HgZnSTe (P3m1)

This crystal was modelled from HgZnSeTe (P3m1; itself made from ZnTe by substitution) by replacing Se by S.

How was it computed?
VASP relaxed the cell in PBEsol, with PBE PAW potentials (S, Zn, Te, Hg), a 450 eV cutoff, Gaussian smearing of 0.02 eV. That geometry also served for the hybrid PBE0 (PySCF) and mBJ (VASP). A copy was also relaxed with the machine-learned potential SevenNet-0.

Computing times, on virtual CPUs of a shared server
Method | k-points | One run
PBEsol (VASP) | 7×7×4 | not given
mBJ (VASP) | 7×7×4 | not given
PBE0 (PySCF) | 4×4×2 | 88 min on 1 CPU
SevenNet-0 | n/a | under 1 s on 1 CPU
One run is the wall time to compute the 4-atom cell from scratch, at fixed geometry with those k-points, plus any analysis of its bands, orbitals and charges, which differs between methods.

Spin-orbit coupling is left out of the properties listed below, though the crystal holds Hg and Te. The formation energy's elemental references include the S8 molecule.

Where are the atoms?
The crystal is trigonal (P3m1). Its primitive cell in POSCAR format:
HgZnSTe
1.0
4.2257 0 0
-2.1128 3.6595 0
0 0 6.8895
Zn S Te Hg
1 1 1 1
Direct
0.3333 0.6667 0.0225
0.3333 0.6667 0.3578
0.6667 0.3333 0.8871
0.6667 0.3333 0.4826

Zn has 1 S at 2.31 and 3 Te at 2.61 Å; Hg has 3 S at 2.59 and 1 Te at 2.79 Å.

What does the calculation predict?
Property | Method and value
Band gap (eV) | PBEsol gives 0.00, PBE0 gives 1.07, mBJ gives 0.70
Formation energy (eV/atom) | PBEsol gives −0.324, SevenNet-0 gives −0.355
Volume per atom (Å³) | PBEsol gives 26.63, SevenNet-0 gives 28.48
Bulk modulus (GPa) | SevenNet-0 gives 44

It has no band gap in PBEsol. The force field Stillinger-Weber disagrees on the bulk modulus, giving 65 GPa.

What is known of its stability?
At 0 K, SevenNet-0 finds no imaginary vibration in a supercell of 16 atoms.